Relaxed structures: Zn2HfO4

In Zn2HfO4, one O atom in 20 (3-fold site) was replaced by N or S. All runs used one cell of 35 atoms, in which the atoms and the lattice relaxed.

Zn2HfO4 (C2/m), relaxed in HSE06:
{"group": "C2/m", "cell": {"a": 11.179, "b": 3.258, "c": 5.186, "beta": 106.82}, "sites": [["Hf", "2a", 0, 0, 0], ["O", "4i", 0.0786, 0.5, 0.8522], ["O", "4i", 0.1476, 0, 0.3578], ["Zn", "4i", 0.1628, 0.5, 0.5828]]}

Zn2HfO4 (C2/m), relaxed in r2SCAN+D3(BJ)-ATM:
{"group": "C2/m", "cell": {"a": 10.926, "b": 3.242, "c": 5.217, "beta": 107.84}, "sites": [["Hf", "2a", 0, 0, 0], ["O", "4i", 0.0892, 0.5, 0.8753], ["O", "4i", 0.1427, 0, 0.3731], ["Zn", "4i", 0.1672, 0.5, 0.5999]]}

Zn2HfO4 (C2/m), relaxed in r2SCANh:
{"group": "C2/m", "cell": {"a": 11.035, "b": 3.246, "c": 5.194, "beta": 107.32}, "sites": [["Hf", "2a", 0, 0, 0], ["O", "4i", 0.0836, 0.5, 0.8625], ["O", "4i", 0.1454, 0, 0.3653], ["Zn", "4i", 0.1648, 0.5, 0.5904]]}

N substituting for O (3-fold site) in Zn2HfO4 (C2/m), 1 in 20, spin-polarized, relaxed in HSE06:
35
Lattice="5.6053 4.901 -0.002 4.0754 -4.9009 4.958 1.5298 -6.5345 -4.9599" pbc="T T T"
O 6.045 -3.25 -4.233
O 2.609 -6.536 -3.164
O 2.651 -3.264 -3.187
Zn 4.617 -6.538 -2.899
Zn 4.684 -3.29 -2.904
Zn 2.464 -4.888 -2.066
Zn 8.061 -3.288 -2.079
Zn 2.481 -1.632 -2.077
O 4.464 -8.18 -1.754
O 4.474 -4.897 -1.754
O 4.512 -1.635 -1.779
O 6.706 -6.543 -0.737
O 6.719 -3.311 -0.744
O 1.121 -1.593 -0.75
O 6.721 0.002 -0.739
Hf 5.602 -11.422 0.001
Hf 5.602 -8.167 -0.004
Hf 5.597 -4.915 0.002
Hf 5.645 -1.662 -0.028
Hf 5.643 1.662 -0.03
O 10.112 -4.895 0.74
O 4.523 -3.281 0.745
O 4.504 -6.543 0.751
N 4.451 0 0.751
O 6.727 -4.898 1.775
O 6.708 -1.622 1.772
O 6.71 1.617 1.758
Zn 8.749 -4.899 2.059
Zn 3.16 -3.253 2.068
Zn 8.746 -1.624 2.072
Zn 6.529 -3.266 2.882
Zn 6.541 0.005 2.903
O 8.567 -3.268 3.183
O 8.563 0.009 3.18
O 5.176 -3.258 4.217

N substituting for O (3-fold site) in Zn2HfO4 (C2/m), 1 in 20, spin-polarized, relaxed in PBEsol:
35
Lattice="5.5543 4.8732 -0.0217 4.0215 -4.8737 4.9369 1.5336 -6.4979 -4.9583" pbc="T T T"
O 5.978 -3.232 -4.278
O 2.586 -6.499 -3.15
O 2.621 -3.246 -3.168
Zn 4.581 -6.501 -2.981
Zn 4.651 -3.273 -2.939
Zn 8.002 -3.264 -2.068
Zn 2.465 -1.624 -2.053
Zn 2.457 -4.861 -2.042
O 4.456 -8.122 -1.798
O 4.466 -4.88 -1.799
O 4.495 -1.623 -1.813
O 6.679 -6.507 -0.718
O 6.689 -3.294 -0.728
O 1.135 -1.58 -0.72
O 6.695 0.001 -0.725
Hf 5.554 -8.119 -0.023
Hf 11.1 -6.488 -0.045
Hf 5.546 -4.886 -0.02
Hf 5.588 -1.645 -0.042
Hf 5.589 1.643 -0.043
O 4.432 -6.508 0.704
O 9.991 -4.867 0.669
O 4.448 -3.263 0.69
N 4.408 0 0.714
O 6.638 -4.873 1.773
O 6.624 -1.622 1.772
O 6.628 1.617 1.758
Zn 8.655 -4.874 1.993
Zn 3.126 -3.231 2.033
Zn 8.659 -1.616 2.019
Zn 6.461 -3.254 2.888
Zn 6.453 0.005 2.883
O 8.495 -3.256 3.13
O 8.483 0.011 3.123
O 5.137 -3.241 4.227

N substituting for O (3-fold site) in Zn2HfO4 (C2/m), 1 in 20, spin-polarized, relaxed in r2SCAN:
35
Lattice="5.5431 4.8851 -0.0407 3.9962 -4.8854 4.9316 1.5475 -6.5139 -4.9726" pbc="T T T"
O 5.966 -3.24 -4.331
O 2.607 -3.254 -3.165
O 2.566 -6.515 -3.144
Zn 4.57 -6.517 -3
Zn 4.642 -3.281 -2.982
Zn 7.999 -3.276 -2.086
Zn 2.465 -4.872 -2.036
Zn 2.479 -1.628 -2.047
O 4.513 -1.629 -1.851
O 4.468 -8.147 -1.831
O 4.48 -4.887 -1.832
O 6.681 -6.523 -0.725
O 6.695 -3.302 -0.73
O 1.154 -1.586 -0.701
O 6.699 0.002 -0.725
Hf 5.582 -1.654 -0.064
Hf 5.58 1.653 -0.066
Hf 5.538 -11.387 -0.04
Hf 5.542 -8.14 -0.043
Hf 5.535 -4.899 -0.037
O 9.952 -4.88 0.613
O 4.406 -6.523 0.666
O 4.423 -3.271 0.655
N 4.363 -0.001 0.668
O 6.6 -4.884 1.772
O 6.584 -1.62 1.768
O 6.587 1.615 1.754
Zn 8.623 -4.885 1.95
Zn 3.1 -3.24 2.002
Zn 8.623 -1.619 1.969
Zn 6.448 -3.258 2.886
Zn 6.453 0.005 2.898
O 8.487 -3.26 3.085
O 8.482 0.011 3.081
O 5.131 -3.247 4.24

N substituting for O (3-fold site) in Zn2HfO4 (C2/m), 1 in 20, spin-polarized, relaxed in r2SCAN+D3(BJ)-ATM:
35
Lattice="5.4954 4.8756 -0.0668 3.9386 -4.8761 4.9094 1.5578 -6.5014 -4.9765" pbc="T T T"
O 5.907 -3.234 -4.397
O 2.53 -6.502 -3.128
O 2.571 -3.248 -3.148
Zn 4.534 -6.505 -3.05
Zn 4.608 -3.275 -3.031
Zn 7.947 -3.27 -2.094
Zn 2.462 -4.864 -2.018
Zn 2.476 -1.626 -2.027
O 4.466 -8.131 -1.879
O 4.479 -4.879 -1.879
O 4.512 -1.626 -1.899
O 6.655 -6.51 -0.714
O 6.671 -3.296 -0.718
O 1.176 -1.583 -0.665
O 6.674 0.002 -0.713
Hf 5.49 -11.365 -0.066
Hf 5.494 -8.124 -0.068
Hf 5.487 -4.89 -0.063
Hf 5.535 -1.651 -0.091
Hf 5.533 1.649 -0.092
O 9.835 -4.87 0.524
O 4.337 -6.511 0.604
O 4.354 -3.264 0.591
N 4.297 -0.001 0.607
O 6.493 1.612 1.748
O 6.506 -4.875 1.767
O 6.491 -1.617 1.762
Zn 8.53 -4.876 1.878
Zn 8.531 -1.616 1.899
Zn 3.055 -3.234 1.957
Zn 6.387 -3.251 2.883
Zn 6.39 0.005 2.893
O 8.427 -3.254 3.016
O 8.422 0.011 3.012
O 5.094 -3.241 4.254

N substituting for O (3-fold site) in Zn2HfO4 (C2/m), 1 in 20, spin-polarized, relaxed in r2SCANh:
35
Lattice="5.5483 4.8819 -0.0309 4.0091 -4.8826 4.9264 1.5407 -6.5102 -4.9577" pbc="T T T"
O 5.978 -3.239 -4.291
O 2.616 -3.252 -3.165
O 2.573 -6.511 -3.141
Zn 4.573 -6.514 -2.957
Zn 4.644 -3.278 -2.952
Zn 7.998 -3.277 -2.086
Zn 2.475 -1.627 -2.054
Zn 2.459 -4.869 -2.044
O 4.456 -8.146 -1.806
O 4.466 -4.882 -1.806
O 4.503 -1.629 -1.829
O 6.673 -6.519 -0.732
O 6.687 -3.3 -0.737
O 1.144 -1.586 -0.716
O 6.689 0.002 -0.732
Hf 5.589 -1.655 -0.056
Hf 5.586 1.653 -0.058
Hf 5.546 -11.379 -0.029
Hf 5.547 -8.136 -0.033
Hf 5.54 -4.897 -0.027
O 9.977 -4.878 0.649
O 4.425 -6.519 0.69
O 4.444 -3.269 0.682
N 4.375 -0.002 0.689
O 6.608 1.611 1.749
O 6.623 -4.881 1.767
O 6.606 -1.617 1.763
Zn 8.64 -4.882 1.977
Zn 3.109 -3.239 2.016
Zn 8.638 -1.618 1.993
Zn 6.456 -3.255 2.872
Zn 6.467 0.004 2.892
O 8.49 -3.257 3.103
O 8.487 0.01 3.099
O 5.132 -3.246 4.219

S substituting for O (3-fold site) in Zn2HfO4 (C2/m), 1 in 20, relaxed in HSE06:
35
Lattice="5.5741 4.9416 -0.0639 3.9966 -4.9405 4.9415 1.5715 -6.5831 -4.9976" pbc="T T T"
Hf 1.599 -6.539 -4.984
O 6.055 -3.277 -4.41
O 2.641 -3.27 -3.166
O 2.479 -6.577 -3.088
Zn 4.704 -3.375 -3.056
Zn 4.542 -6.585 -2.687
Zn 7.985 -3.355 -2.184
Zn 2.424 -4.889 -2.05
O 4.678 -1.721 -1.97
Zn 2.634 -1.617 -1.991
O 4.422 -8.287 -1.763
O 4.455 -4.881 -1.761
O 6.672 -6.594 -0.808
O 1.158 -1.589 -0.756
O 6.738 -3.378 -0.747
O 6.69 -0.002 -0.717
Hf 5.671 1.751 -0.165
Hf 5.683 -1.755 -0.117
Hf 5.583 -8.232 -0.026
Hf 5.58 -4.97 0.01
S 3.836 -0.009 0.316
O 10.054 -4.928 0.591
O 4.458 -6.58 0.654
O 4.499 -3.31 0.693
O 6.623 -1.641 1.736
O 6.62 1.624 1.687
O 6.684 -4.946 1.781
Zn 8.681 -1.577 1.932
Zn 8.725 -4.95 1.955
Zn 3.141 -3.263 2.042
Zn 6.467 0.006 2.844
Zn 6.557 -3.3 2.921
O 8.626 -3.242 2.959
O 8.505 0.032 3.082
O 5.121 -3.253 4.204

S substituting for O (3-fold site) in Zn2HfO4 (C2/m), 1 in 20, relaxed in PBEsol:
35
Lattice="5.514 4.9154 -0.087 3.9315 -4.9129 4.9158 1.5734 -6.546 -4.9936" pbc="T T T"
O 5.972 -3.26 -4.469
O 2.435 -6.535 -3.073
Zn 4.663 -3.356 -3.098
O 2.602 -3.245 -3.139
Zn 4.511 -6.544 -2.753
Zn 7.901 -3.329 -2.187
Zn 2.406 -4.858 -2.026
O 4.669 -1.71 -2.006
Zn 2.634 -1.603 -1.953
O 4.4 -8.233 -1.812
O 4.44 -4.853 -1.809
O 6.631 -6.555 -0.79
O 6.699 -3.363 -0.73
O 1.166 -1.577 -0.732
O 6.659 -0.005 -0.69
Hf 5.617 1.74 -0.186
Hf 5.527 -11.413 -0.068
Hf 5.632 -1.745 -0.13
Hf 5.519 -8.182 -0.047
Hf 5.514 -4.944 -0.008
S 3.764 -0.01 0.242
O 9.901 -4.896 0.501
O 4.368 -6.545 0.597
O 4.413 -3.287 0.635
O 6.517 -1.64 1.744
O 6.512 1.616 1.685
O 6.58 -4.919 1.778
Zn 8.617 -4.926 1.885
Zn 8.571 -1.566 1.871
Zn 3.092 -3.243 1.997
Zn 6.38 0.006 2.841
Zn 6.489 -3.291 2.936
O 8.547 -3.231 2.892
O 8.412 0.034 3.015
O 5.067 -3.233 4.208

S substituting for O (3-fold site) in Zn2HfO4 (C2/m), 1 in 20, relaxed in r2SCAN:
35
Lattice="5.5263 4.9285 -0.092 3.9358 -4.9259 4.9148 1.5819 -6.564 -4.9986" pbc="T T T"
O 5.989 -3.266 -4.478
O 2.448 -6.554 -3.076
Zn 4.67 -3.363 -3.109
O 2.61 -3.256 -3.146
Zn 4.516 -6.563 -2.744
Zn 7.924 -3.341 -2.194
Zn 2.421 -4.871 -2.029
O 4.679 -1.716 -2.014
Zn 2.639 -1.614 -1.96
O 4.412 -8.259 -1.817
O 4.455 -4.864 -1.814
O 6.647 -6.574 -0.799
O 6.721 -3.37 -0.732
O 1.17 -1.586 -0.734
O 6.674 -0.003 -0.706
Hf 5.627 1.744 -0.194
Hf 5.54 -11.445 -0.075
Hf 5.529 -8.206 -0.053
Hf 5.645 -1.749 -0.14
Hf 5.529 -4.956 -0.013
S 3.781 -0.01 0.263
O 9.925 -4.913 0.498
O 4.377 -6.56 0.592
O 4.424 -3.298 0.63
O 6.531 -1.639 1.736
O 6.524 1.621 1.679
O 6.59 -4.934 1.778
Zn 8.626 -4.939 1.873
Zn 8.585 -1.571 1.859
Zn 3.092 -3.252 1.989
Zn 6.401 0.008 2.842
Zn 6.498 -3.293 2.924
O 8.562 -3.238 2.882
O 8.434 0.035 3.005
O 5.073 -3.24 4.203

S substituting for O (3-fold site) in Zn2HfO4 (C2/m), 1 in 20, relaxed in r2SCAN+D3(BJ)-ATM:
35
Lattice="5.4971 4.9199 -0.1074 3.9003 -4.9164 4.8945 1.5868 -6.5518 -4.9938" pbc="T T T"
O 5.952 -3.259 -4.51
O 2.432 -6.541 -3.067
Zn 4.647 -3.353 -3.133
O 2.59 -3.247 -3.131
Zn 4.5 -6.549 -2.771
Zn 7.889 -3.332 -2.197
Zn 2.418 -4.861 -2.017
O 4.678 -1.712 -2.034
Zn 2.639 -1.61 -1.944
O 4.407 -8.241 -1.844
O 4.453 -4.853 -1.842
O 6.627 -6.562 -0.793
O 6.707 -3.364 -0.724
O 1.173 -1.584 -0.718
O 6.659 -0.003 -0.699
Hf 5.62 -1.746 -0.153
Hf 5.598 1.74 -0.209
Hf 5.507 -11.423 -0.092
Hf 5.494 -8.19 -0.067
Hf 5.498 -4.948 -0.028
S 3.75 -0.012 0.231
O 9.85 -4.904 0.445
O 4.332 -6.546 0.555
O 4.382 -3.289 0.592
O 6.476 -1.639 1.732
O 6.468 1.619 1.673
O 6.534 -4.925 1.771
Zn 8.567 -4.932 1.829
Zn 8.528 -1.57 1.819
Zn 3.065 -3.245 1.96
O 8.522 -3.235 2.839
Zn 6.361 0.008 2.835
Zn 6.461 -3.288 2.92
O 8.393 0.036 2.96
O 5.042 -3.231 4.2

S substituting for O (3-fold site) in Zn2HfO4 (C2/m), 1 in 20, relaxed in r2SCANh:
35
Lattice="5.5231 4.9243 -0.0877 3.9382 -4.9228 4.907 1.5783 -6.5598 -4.987" pbc="T T T"
O 5.991 -3.264 -4.453
O 2.452 -6.551 -3.069
Zn 4.666 -3.361 -3.092
O 2.611 -3.254 -3.142
Zn 4.511 -6.559 -2.724
Zn 7.92 -3.342 -2.19
Zn 2.418 -4.869 -2.031
O 4.67 -1.716 -2.003
Zn 2.633 -1.612 -1.963
O 4.405 -8.255 -1.804
O 4.446 -4.861 -1.802
O 6.637 -6.57 -0.804
O 6.712 -3.367 -0.736
O 1.165 -1.586 -0.738
O 6.662 -0.003 -0.71
Hf 5.621 1.742 -0.19
Hf 5.542 -11.438 -0.07
Hf 5.64 -1.749 -0.138
Hf 5.527 -8.202 -0.049
Hf 5.528 -4.953 -0.01
S 3.779 -0.012 0.271
O 9.93 -4.911 0.515
O 4.383 -6.555 0.602
O 4.43 -3.297 0.641
O 6.534 -1.637 1.731
O 6.529 1.618 1.675
O 6.594 -4.931 1.774
Zn 8.626 -4.936 1.884
Zn 8.584 -1.571 1.868
Zn 3.094 -3.25 1.996
Zn 6.401 0.007 2.834
Zn 6.495 -3.29 2.912
O 8.555 -3.235 2.886
O 8.43 0.034 3.01
O 5.07 -3.238 4.189
